Relaxed structures: Pt2AgZn2

Films of Pt2AgZn2 with (100) faces were cut to different thicknesses. Each has the bulk's composition, and bare surfaces. Indices refer to the conventional cell of the ordered crystal (P4/mbm). The in-plane lattice was held at the bulk's, and all atoms relaxed.

Pt2AgZn2 (P4/mbm), relaxed in r2SCAN+SOC:
{"group": "P4/mbm", "cell": {"a": 7.397, "c": 2.827}, "sites": [["Ag", "2a", 0, 0, 0], ["Pt", "4g", 0.1384, 0.6384, 0], ["Zn", "4h", 0.1596, 0.3404, 0.5]]}

The (100) surface of Pt2AgZn2 (P4/mbm), 3.7 Å film, relaxed in r2SCAN:
5
Lattice="7.3937 0 0 0 2.8358 0 0 0 15.3544" pbc="T T F"
Pt 4.941 0 6.563
Zn 2.794 1.418 6.721
Ag 0 0 7.677
Zn 4.6 1.418 8.634
Pt 2.453 0 8.791

The (100) surface of Pt2AgZn2 (P4/mbm), 3.7 Å film, relaxed in PBEsol:
5
Lattice="7.3394 0 0 0 2.8229 0 0 0 15.3544" pbc="T T F"
Pt 4.9 0 6.556
Zn 2.748 1.411 6.728
Ag 0 0 7.677
Zn 4.591 1.411 8.627
Pt 2.44 0 8.799

The (100) surface of Pt2AgZn2 (P4/mbm), 3.7 Å film, relaxed in r2SCAN+SOC:
5
Lattice="7.3966 0 0 0 2.8274 0 0 0 15.3544" pbc="T T F"
Pt 4.945 0 6.565
Zn 2.793 1.414 6.714
Ag 0 0 7.677
Zn 4.603 1.414 8.64
Pt 2.452 0 8.789

The (100) surface of Pt2AgZn2 (P4/mbm), 7.3 Å film, relaxed in r2SCAN:
10
Lattice="7.3937 0 0 0 2.8358 0 0 0 19.0241" pbc="T T F"
Pt 4.827 0 6.548
Zn 2.722 1.418 6.652
Ag 7.373 0 7.624
Zn 4.761 1.418 8.691
Pt 2.498 0 8.772
Pt 6.194 0 10.252
Zn 1.064 1.418 10.333
Ag 3.676 0 11.401
Zn 6.419 1.418 12.372
Pt 1.13 0 12.476

The (100) surface of Pt2AgZn2 (P4/mbm), 7.3 Å film, relaxed in PBEsol:
10
Lattice="7.3394 0 0 0 2.8229 0 0 0 19.0241" pbc="T T F"
Pt 4.765 0 6.634
Zn 2.643 1.411 6.589
Ag 7.307 0 7.691
Pt 2.533 0 8.705
Zn 4.77 1.411 8.774
Zn 1.1 1.411 10.25
Pt 6.203 0 10.319
Ag 3.638 0 11.333
Pt 1.095 0 12.39
Zn 6.313 1.411 12.435

The (100) surface of Pt2AgZn2 (P4/mbm), 7.3 Å film, relaxed in r2SCAN+SOC:
10
Lattice="7.3966 0 0 0 2.8274 0 0 0 19.0241" pbc="T T F"
Pt 4.834 0 6.556
Zn 2.725 1.414 6.637
Ag 7.37 0 7.633
Zn 4.761 1.414 8.706
Pt 2.499 0 8.755
Pt 6.197 0 10.269
Zn 1.063 1.414 10.318
Ag 3.672 0 11.391
Zn 6.423 1.414 12.387
Pt 1.136 0 12.468

The (100) surface of Pt2AgZn2 (P4/mbm), 11.0 Å film, relaxed in r2SCAN+SOC:
15
Lattice="7.3966 0 0 0 2.8274 0 0 0 22.6937" pbc="T T F"
Pt 4.908 0 6.626
Zn 2.778 1.414 6.587
Ag 0.11 0 7.569
Pt 2.67 0 8.715
Zn 4.922 1.414 8.777
Zn 1.156 1.414 10.175
Pt 6.36 0 10.322
Ag 3.698 0 11.347
Pt 1.036 0 12.371
Zn 6.241 1.414 12.519
Zn 2.475 1.414 13.916
Pt 4.727 0 13.979
Ag 7.287 0 15.124
Pt 2.488 0 16.068
Zn 4.618 1.414 16.107
